Relaxed structures: Ba3HfFe2O9

One point defect at a time was put into Ba3HfFe2O9: O vacancy (next to 1 Fe and 1 Hf); Fe vacancy; Ba vacancy (site 2 of 2). The perfect cell has 30 atoms. Its lattice was held, and the atoms relaxed.

Ba3HfFe2O9 (P-3m1), spin-polarized, relaxed in r2SCAN (VASP):
{"group": "P-3m1", "cell": {"a": 5.672, "c": 6.951}, "sites": [["Ba", "1a", 0, 0, 0], ["Ba", "2d", "1/3", "2/3", 0.3255], ["Fe", "2d", "1/3", "2/3", 0.8353], ["Hf", "1b", 0, 0, 0.5], ["O", "3e", 0, 0.5, 0], ["O", "6i", 0.1713, 0.3426, 0.6735]]}

Ba3HfFe2O9 (P-3m1), spin-polarized, relaxed in PBEsol (VASP):
{"group": "P-3m1", "cell": {"a": 5.619, "c": 6.89}, "sites": [["Ba", "1a", 0, 0, 0], ["Ba", "2d", "1/3", "2/3", 0.3252], ["Fe", "2d", "1/3", "2/3", 0.8379], ["Hf", "1b", 0, 0, 0.5], ["O", "3e", 0, 0.5, 0], ["O", "6i", 0.172, 0.344, 0.6746]]}

A neutral O vacancy (next to 1 Fe and 1 Hf) in Ba3HfFe2O9 (P-3m1), 30-atom cell, spin-polarized, relaxed in PBEsol (VASP):
29
Lattice="5.6188 0 0 -2.8094 4.866 0 0 0 13.7797" pbc="T T T"
O 1.349 2.465 0.001
Fe 2.767 1.646 1.043
Ba -0.014 3.252 2.122
O 4.167 0.838 2.215
O 1.471 0.768 2.383
O 2.88 3.208 2.383
Hf 5.473 0.084 3.348
Ba 2.789 1.634 4.646
O 0.035 1.655 4.682
O 1.393 4.008 4.682
Fe 0.14 3.163 5.911
O -1.35 2.498 6.785
O -0.029 4.787 6.785
O 1.517 2.368 6.949
Ba 5.601 0.01 6.965
Fe 2.804 1.625 8.046
O 1.443 0.813 9.149
O 4.174 0.834 9.086
O 2.827 3.21 9.149
Ba -0.014 3.252 9.177
Hf 5.609 0.006 10.356
Ba 2.794 1.631 11.527
O -0.017 1.691 11.528
O -1.372 4.036 11.529
O 1.336 4.035 11.528
Fe -0.026 3.259 12.65
Ba 5.61 0.005 13.735
O -1.399 2.471 13.735
O -0.03 4.841 13.735

A neutral Fe vacancy in Ba3HfFe2O9 (P-3m1), 30-atom cell, spin-polarized, relaxed in r2SCAN (VASP):
29
Lattice="5.6721 0 0 -2.836 4.9122 0 0 0 13.9026" pbc="T T T"
Fe 2.836 1.637 1.109
O 1.517 0.876 2.097
O 4.155 0.876 2.097
O 2.836 3.16 2.097
Ba 0 3.275 2.35
Hf 0 0 3.389
O 0 1.594 4.496
O -1.455 4.115 4.496
O 1.455 4.115 4.496
Ba 2.836 1.637 4.841
Ba 0 0 6.826
O 2.836 0.176 7.19
O 1.571 2.368 7.19
O 4.101 2.368 7.19
Fe 2.836 1.637 8.135
Ba 0 3.275 9.143
O 1.457 0.841 9.359
O 4.215 0.841 9.359
O 2.836 3.23 9.359
Hf 0 0 10.396
Ba 2.836 1.637 11.626
O 0 1.733 11.704
O -1.336 4.046 11.704
O 1.336 4.046 11.704
Fe 0 3.275 12.755
Ba 0 0 13.849
O -1.395 2.469 13.855
O 1.395 2.469 13.855
O 0 4.886 13.855

A neutral Fe vacancy in Ba3HfFe2O9 (P-3m1), 30-atom cell, spin-polarized, relaxed in PBEsol (VASP):
29
Lattice="5.6188 0 0 -2.8094 4.866 0 0 0 13.7797" pbc="T T T"
Fe 2.809 1.622 1.096
O 1.499 0.865 2.075
O 4.12 0.865 2.075
O 2.809 3.135 2.075
Ba 0 3.244 2.339
Hf 0 0 3.363
O 0 1.596 4.474
O -1.427 4.068 4.474
O 1.427 4.068 4.474
Ba 2.809 1.622 4.817
Ba 0 0 6.77
O 2.809 0.159 7.11
O 1.542 2.354 7.11
O 4.077 2.354 7.11
Fe 2.809 1.622 8.055
Ba 0 3.244 9.048
O 1.451 0.838 9.265
O 4.167 0.838 9.265
O 2.809 3.19 9.265
Hf 0 0 10.31
Ba 2.809 1.622 11.522
O 0 1.715 11.602
O -1.324 4.008 11.602
O 1.324 4.008 11.602
Fe 0 3.244 12.65
Ba 0 0 13.728
O -1.386 2.444 13.734
O 1.386 2.444 13.734
O 0 4.845 13.734

A neutral Ba vacancy (site 2 of 2) in Ba3HfFe2O9 (P-3m1), 30-atom cell, spin-polarized, relaxed in r2SCAN (VASP):
29
Lattice="5.6721 0 0 -2.836 4.9122 0 0 0 13.9026" pbc="T T T"
Ba -2.799 4.891 0.049
O 1.74 2.27 0.094
Fe 2.71 1.71 1.429
O 4.139 0.885 2.187
O 1.463 0.857 2.298
O 2.825 3.217 2.298
Hf 5.549 0.071 3.464
O -0.129 1.687 4.653
Ba 2.749 1.688 4.717
O 1.311 4.18 4.653
O -1.486 4.133 4.755
Fe -0.063 3.311 5.634
O 1.122 2.627 6.769
Ba 5.625 0.027 6.963
O 2.753 0.173 7.024
O 4.063 2.442 7.024
Fe 2.899 1.601 8.155
O 1.495 0.854 9.221
O 2.844 3.191 9.221
Ba 0.03 3.257 9.18
O 4.292 0.797 9.31
Hf -2.794 4.888 10.447
O -1.251 3.997 11.582
O 0.141 1.632 11.66
Ba 2.91 1.595 11.654
O 1.493 3.975 11.66
Fe -0.014 3.283 12.737
O -1.181 2.471 13.722
O 0.105 4.699 13.722

A neutral Ba vacancy (site 2 of 2) in Ba3HfFe2O9 (P-3m1), 30-atom cell, spin-polarized, relaxed in PBEsol (VASP):
29
Lattice="5.6188 0 0 -2.8094 4.866 0 0 0 13.7797" pbc="T T T"
O 1.652 2.29 0.034
Ba -2.779 4.848 0.046
Fe 2.705 1.682 1.335
O 1.439 0.845 2.25
O 4.093 0.881 2.18
O 2.797 3.197 2.25
Hf 5.536 0.048 3.401
O -0.095 1.667 4.634
Ba 2.749 1.657 4.632
O 1.318 4.115 4.634
O -1.44 4.075 4.721
Fe -0.033 3.263 5.619
O 1.169 2.569 6.754
Ba 5.586 0.019 6.895
O 2.748 0.141 6.95
O 4.061 2.416 6.95
Fe 2.865 1.59 8.057
O 1.475 0.85 9.128
Ba 0.026 3.229 9.12
O 2.811 3.164 9.128
O 4.226 0.804 9.202
Hf -2.768 4.842 10.37
O -1.271 3.978 11.503
O 0.103 1.641 11.562
Ba 2.871 1.586 11.553
O 1.44 3.956 11.562
Fe -0.004 3.246 12.688
O -1.225 2.437 13.648
O 0.087 4.708 13.648
